Relaxed structures: Na3PSe4

In Na3PSe4, one Se atom in 16 was replaced by S, Sb or Te. All runs used one cell of 32 atoms, in which the atoms and the lattice relaxed.

Na3PSe4 (I-43m), relaxed in r2SCAN:
{"group": "I-43m", "cell": {"a": 7.309}, "sites": [["Na", "6b", 0, 0, 0.5], ["P", "2a", 0, 0, 0], ["Se", "8c", 0.1757, 0.1757, 0.8243]]}

Na3PSe4 (I-43m), relaxed in r2SCAN+D3(BJ):
{"group": "I-43m", "cell": {"a": 7.215}, "sites": [["Na", "6b", 0, 0, 0.5], ["P", "2a", 0, 0, 0], ["Se", "8c", 0.1777, 0.1777, 0.8223]]}

Na3PSe4 (I-43m), relaxed in HSE06:
{"group": "I-43m", "cell": {"a": 7.343}, "sites": [["Na", "6b", 0, 0, 0.5], ["P", "2a", 0, 0, 0], ["Se", "8c", 0.1743, 0.1743, 0.8257]]}

S substituting for Se in Na3PSe4 (I-43m), 1 in 16, relaxed in r2SCAN:
{"group": "R3m", "cell": {"a": 10.404, "c": 24.83}, "sites": [["Na", "9b", 0.1694, 0.3388, 0.0814], ["Na", "9b", 0.1703, 0.3406, 0.3312], ["Na", "9b", 0.1713, 0.3425, 0.83], ["Na", "9b", 0.1744, 0.3488, 0.5791], ["P", "3a", 0, 0, 0.2507], ["P", "3a", 0, 0, 0.5022], ["P", "3a", 0, 0, 0.7537], ["P", "3a", 0, 0, 0.9998], ["S", "3a", 0, 0, 0.9174], ["Se", "3a", 0, 0, 0.1614], ["Se", "3a", 0, 0, 0.4128], ["Se", "3a", 0, 0, 0.6647], ["Se", "9b", 0.2165, 0.4329, 0.4496], ["Se", "9b", 0.2165, 0.433, 0.6962], ["Se", "9b", 0.2166, 0.4333, 0.9468], ["Se", "9b", 0.2167, 0.4334, 0.1982]]}

S substituting for Se in Na3PSe4 (I-43m), 1 in 16, relaxed in PBEsol:
{"group": "R3m", "cell": {"a": 10.282, "c": 24.697}, "sites": [["Na", "9b", 0.0035, 0.5018, 0.2512], ["Na", "9b", 0.0052, 0.5026, 0.0013], ["Na", "9b", 0.0068, 0.5034, 0.5024], ["Na", "9b", 0.0132, 0.5066, 0.7534], ["P", "3a", 0, 0, 0.0006], ["P", "3a", 0, 0, 0.2472], ["P", "3a", 0, 0, 0.4984], ["P", "3a", 0, 0, 0.7498], ["S", "3a", 0, 0, 0.0837], ["Se", "3a", 0, 0, 0.337], ["Se", "3a", 0, 0, 0.5885], ["Se", "3a", 0, 0, 0.8399], ["Se", "9b", 0.0964, 0.5482, 0.8842], ["Se", "9b", 0.0967, 0.5483, 0.6372], ["Se", "9b", 0.097, 0.5485, 0.1353], ["Se", "9b", 0.097, 0.5485, 0.3866]]}

S substituting for Se in Na3PSe4 (I-43m), 1 in 16, relaxed in r2SCAN+D3(BJ):
{"group": "R3m", "cell": {"a": 10.26, "c": 24.547}, "sites": [["Na", "9b", 0.1689, 0.3377, 0.0818], ["Na", "9b", 0.1697, 0.3395, 0.3317], ["Na", "9b", 0.1706, 0.3413, 0.8305], ["Na", "9b", 0.1738, 0.3475, 0.5795], ["P", "3a", 0, 0, 0.2505], ["P", "3a", 0, 0, 0.502], ["P", "3a", 0, 0, 0.7533], ["P", "3a", 0, 0, 0.9995], ["S", "3a", 0, 0, 0.9162], ["Se", "3a", 0, 0, 0.1602], ["Se", "3a", 0, 0, 0.4117], ["Se", "3a", 0, 0, 0.6634], ["Se", "9b", 0.215, 0.4301, 0.4495], ["Se", "9b", 0.2151, 0.4302, 0.6962], ["Se", "9b", 0.2152, 0.4304, 0.9469], ["Se", "9b", 0.2153, 0.4305, 0.1983]]}

S substituting for Se in Na3PSe4 (I-43m), 1 in 16, relaxed in HSE06:
{"group": "R3m", "cell": {"a": 10.453, "c": 24.935}, "sites": [["Na", "9b", 0.1697, 0.3395, 0.0812], ["Na", "9b", 0.1706, 0.3413, 0.3309], ["Na", "9b", 0.1715, 0.3429, 0.8299], ["Na", "9b", 0.1747, 0.3493, 0.5791], ["P", "3a", 0, 0, 0.0001], ["P", "3a", 0, 0, 0.2509], ["P", "3a", 0, 0, 0.5023], ["P", "3a", 0, 0, 0.7538], ["S", "3a", 0, 0, 0.9182], ["Se", "3a", 0, 0, 0.1622], ["Se", "3a", 0, 0, 0.4136], ["Se", "3a", 0, 0, 0.6653], ["Se", "9b", 0.2174, 0.4348, 0.4493], ["Se", "9b", 0.2175, 0.435, 0.6962], ["Se", "9b", 0.2176, 0.4351, 0.9467], ["Se", "9b", 0.2176, 0.4352, 0.198]]}

Sb substituting for Se in Na3PSe4 (I-43m), 1 in 16, spin-polarized, relaxed in r2SCAN:
{"group": "R3m", "cell": {"a": 10.243, "c": 26.202}, "sites": [["Na", "9b", 0.1705, 0.3409, 0.8321], ["Na", "9b", 0.1714, 0.3429, 0.5805], ["Na", "9b", 0.1751, 0.3502, 0.3293], ["Na", "9b", 0.1818, 0.3636, 0.0759], ["P", "3a", 0, 0, 0.2541], ["P", "3a", 0, 0, 0.5034], ["P", "3a", 0, 0, 0.7518], ["P", "3a", 0, 0, 0.9989], ["Sb", "3a", 0, 0, 0.0943], ["Se", "3a", 0, 0, 0.3399], ["Se", "3a", 0, 0, 0.589], ["Se", "3a", 0, 0, 0.837], ["Se", "9b", 0.0957, 0.5478, 0.3904], ["Se", "9b", 0.0972, 0.5486, 0.6361], ["Se", "9b", 0.0981, 0.5491, 0.1413], ["Se", "9b", 0.0988, 0.5494, 0.8916]]}

Sb substituting for Se in Na3PSe4 (I-43m), 1 in 16, spin-polarized, relaxed in PBEsol:
{"group": "R3m", "cell": {"a": 10.163, "c": 25.764}, "sites": [["Na", "9b", 0.1685, 0.3371, 0.8332], ["Na", "9b", 0.1696, 0.3392, 0.5816], ["Na", "9b", 0.173, 0.3461, 0.3303], ["Na", "9b", 0.1795, 0.359, 0.0768], ["P", "3a", 0, 0, 0.253], ["P", "3a", 0, 0, 0.5029], ["P", "3a", 0, 0, 0.7511], ["P", "3a", 0, 0, 0.9985], ["Sb", "3a", 0, 0, 0.0955], ["Se", "3a", 0, 0, 0.3403], ["Se", "3a", 0, 0, 0.59], ["Se", "3a", 0, 0, 0.8379], ["Se", "9b", 0.0918, 0.5459, 0.3898], ["Se", "9b", 0.0945, 0.5473, 0.6349], ["Se", "9b", 0.0954, 0.5477, 0.1404], ["Se", "9b", 0.0963, 0.5482, 0.89]]}

Sb substituting for Se in Na3PSe4 (I-43m), 1 in 16, spin-polarized, relaxed in r2SCAN+D3(BJ):
{"group": "R3m", "cell": {"a": 10.11, "c": 25.868}, "sites": [["Na", "9b", 0.1696, 0.3393, 0.8326], ["Na", "9b", 0.171, 0.3419, 0.5807], ["Na", "9b", 0.1745, 0.3489, 0.3296], ["Na", "9b", 0.1811, 0.3621, 0.076], ["P", "3a", 0, 0, 0.2536], ["P", "3a", 0, 0, 0.5033], ["P", "3a", 0, 0, 0.7518], ["P", "3a", 0, 0, 0.9988], ["Sb", "3a", 0, 0, 0.0953], ["Se", "3a", 0, 0, 0.3405], ["Se", "3a", 0, 0, 0.59], ["Se", "3a", 0, 0, 0.8381], ["Se", "9b", 0.0926, 0.5463, 0.3902], ["Se", "9b", 0.0944, 0.5472, 0.6355], ["Se", "9b", 0.0955, 0.5477, 0.1408], ["Se", "9b", 0.0962, 0.5481, 0.8908]]}

Sb substituting for Se in Na3PSe4 (I-43m), 1 in 16, spin-polarized, relaxed in HSE06:
{"group": "R3m", "cell": {"a": 10.306, "c": 26.23}, "sites": [["Na", "9b", 0.1702, 0.3405, 0.8322], ["Na", "9b", 0.1711, 0.3423, 0.5807], ["Na", "9b", 0.1747, 0.3494, 0.3295], ["Na", "9b", 0.1817, 0.3633, 0.0764], ["P", "3a", 0, 0, 0.254], ["P", "3a", 0, 0, 0.5033], ["P", "3a", 0, 0, 0.7516], ["P", "3a", 0, 0, 0.9987], ["Sb", "3a", 0, 0, 0.0939], ["Se", "3a", 0, 0, 0.3392], ["Se", "3a", 0, 0, 0.5883], ["Se", "3a", 0, 0, 0.8363], ["Se", "9b", 0.098, 0.549, 0.3902], ["Se", "9b", 0.0992, 0.5496, 0.6363], ["Se", "9b", 0.1001, 0.5501, 0.1413], ["Se", "9b", 0.1009, 0.5504, 0.8916]]}

Te substituting for Se in Na3PSe4 (I-43m), 1 in 16, relaxed in r2SCAN:
{"group": "R3m", "cell": {"a": 10.279, "c": 26.064}, "sites": [["Na", "9b", 0.1702, 0.3405, 0.581], ["Na", "9b", 0.1709, 0.3417, 0.8309], ["Na", "9b", 0.1732, 0.3464, 0.3306], ["Na", "9b", 0.1784, 0.3569, 0.0775], ["P", "3a", 0, 0, 0.2543], ["P", "3a", 0, 0, 0.5027], ["P", "3a", 0, 0, 0.7508], ["P", "3a", 0, 0, 0.9987], ["Se", "3a", 0, 0, 0.3404], ["Se", "3a", 0, 0, 0.5884], ["Se", "3a", 0, 0, 0.8364], ["Se", "9b", 0.0983, 0.5492, 0.3888], ["Se", "9b", 0.0983, 0.5492, 0.637], ["Se", "9b", 0.0985, 0.5492, 0.1404], ["Se", "9b", 0.0992, 0.5496, 0.8919], ["Te", "3a", 0, 0, 0.0939]]}

Te substituting for Se in Na3PSe4 (I-43m), 1 in 16, relaxed in PBEsol:
{"group": "R3m", "cell": {"a": 10.204, "c": 25.66}, "sites": [["Na", "9b", 0.1686, 0.3372, 0.582], ["Na", "9b", 0.1691, 0.3383, 0.8319], ["Na", "9b", 0.1713, 0.3426, 0.3315], ["Na", "9b", 0.1767, 0.3534, 0.0783], ["P", "3a", 0, 0, 0.2535], ["P", "3a", 0, 0, 0.5021], ["P", "3a", 0, 0, 0.7501], ["P", "3a", 0, 0, 0.9981], ["Se", "3a", 0, 0, 0.3411], ["Se", "3a", 0, 0, 0.5893], ["Se", "3a", 0, 0, 0.8372], ["Se", "9b", 0.0954, 0.5477, 0.3881], ["Se", "9b", 0.0957, 0.5479, 0.6359], ["Se", "9b", 0.0959, 0.5479, 0.1396], ["Se", "9b", 0.0967, 0.5484, 0.8907], ["Te", "3a", 0, 0, 0.0947]]}

Te substituting for Se in Na3PSe4 (I-43m), 1 in 16, relaxed in r2SCAN+D3(BJ):
{"group": "R3m", "cell": {"a": 10.149, "c": 25.726}, "sites": [["Na", "9b", 0.1697, 0.3393, 0.5812], ["Na", "9b", 0.1702, 0.3403, 0.8314], ["Na", "9b", 0.1725, 0.345, 0.3308], ["Na", "9b", 0.178, 0.3559, 0.0775], ["P", "3a", 0, 0, 0.2541], ["P", "3a", 0, 0, 0.5026], ["P", "3a", 0, 0, 0.7506], ["P", "3a", 0, 0, 0.9985], ["Se", "3a", 0, 0, 0.3412], ["Se", "3a", 0, 0, 0.5893], ["Se", "3a", 0, 0, 0.8374], ["Se", "9b", 0.0956, 0.5478, 0.3885], ["Se", "9b", 0.0957, 0.5478, 0.6364], ["Se", "9b", 0.0958, 0.5479, 0.14], ["Se", "9b", 0.0965, 0.5483, 0.8914], ["Te", "3a", 0, 0, 0.0947]]}

Te substituting for Se in Na3PSe4 (I-43m), 1 in 16, relaxed in HSE06:
{"group": "R3m", "cell": {"a": 10.342, "c": 26.084}, "sites": [["Na", "9b", 0.1698, 0.3396, 0.5813], ["Na", "9b", 0.1706, 0.3412, 0.8311], ["Na", "9b", 0.1726, 0.3452, 0.3308], ["Na", "9b", 0.1778, 0.3555, 0.0781], ["P", "3a", 0, 0, 0.2541], ["P", "3a", 0, 0, 0.5024], ["P", "3a", 0, 0, 0.7505], ["P", "3a", 0, 0, 0.9987], ["Se", "3a", 0, 0, 0.3397], ["Se", "3a", 0, 0, 0.5876], ["Se", "3a", 0, 0, 0.8358], ["Se", "9b", 0.1004, 0.5502, 0.6371], ["Se", "9b", 0.1004, 0.5502, 0.3888], ["Se", "9b", 0.1006, 0.5503, 0.1403], ["Se", "9b", 0.1012, 0.5506, 0.8918], ["Te", "3a", 0, 0, 0.0932]]}
